Computed properties of Cu4CoAl5 (P4/mmm)

This crystal was modelled from Ir4CoAl5 (P4/mmm) by replacing Ir by Cu.

PBEsol: plane-wave DFT (VASP), gave the structure
SevenNet-0: machine-learned potential, relaxed for itself
r2SCAN: meta-GGA DFT (VASP), at the PBEsol geometry

Computing times, on virtual CPUs of a shared AMD EPYC server
Method | k-points | One run
PBEsol (VASP) | 12×12×2 | not given
r2SCAN (VASP) | 12×12×2 | not given
SevenNet-0 | n/a | under 1 s on 1 CPU
PBEsol+DMFT (w2dynamics) | 12×12×2 | 7.9 min on 8 CPUs
One run is the wall time to compute the 10-atom cell from scratch, at fixed geometry with those k-points, plus any analysis of its bands, orbitals and charges, which differs between methods. DMFT's k-points and times are for primitive cells, which can have fewer atoms, and one run covers its bands and all the iterations of its loop.

The density of states is a broadened average over interpolated bands, and can be 20% or more from the value at the Fermi level itself. The spins were started parallel, and another order may lie lower.

Property | PBEsol | SevenNet-0 | r2SCAN
Formation energy (eV/atom) | −0.278 | −0.297 | n/a
Spin moment per atom (μB) | 0.04 | n/a | 0.07
Volume per atom (Å³) | 12.56 | 13.10 | n/a
Bulk modulus (GPa) | n/a | 124 | n/a
Density of states at E_F (states/eV per atom) | 0.33 | n/a | 0.22

It has no band gap in PBEsol. Dynamical mean-field theory (PBEsol+DMFT in w2dynamics; U = 7.3 eV and J = 0.88 eV on Co d) describes the paramagnet at 600 K. Such results depend on U and J. The paramagnet is a Fermi liquid. It has a mass enhancement of 1.3 and no large unscreened d moment.

At 0 K, SevenNet-0 finds a vibration that is very soft or unstable.

The crystal is tetragonal (P4/mmm). Its primitive cell in fractional coordinates:
a, b, c = 2.926, 2.926, 14.662 Å; α, β, γ = 90°, 90°, 90°
Al 0.5 0.5 0.5
Al 0.5 0.5 0.0915
Al 0.5 0.5 0.9085
Al 0.5 0.5 0.2961
Al 0.5 0.5 0.7039
Co 0 0 0
Cu 0 0 0.1953
Cu 0 0 0.8047
Cu 0 0 0.3991
Cu 0 0 0.6009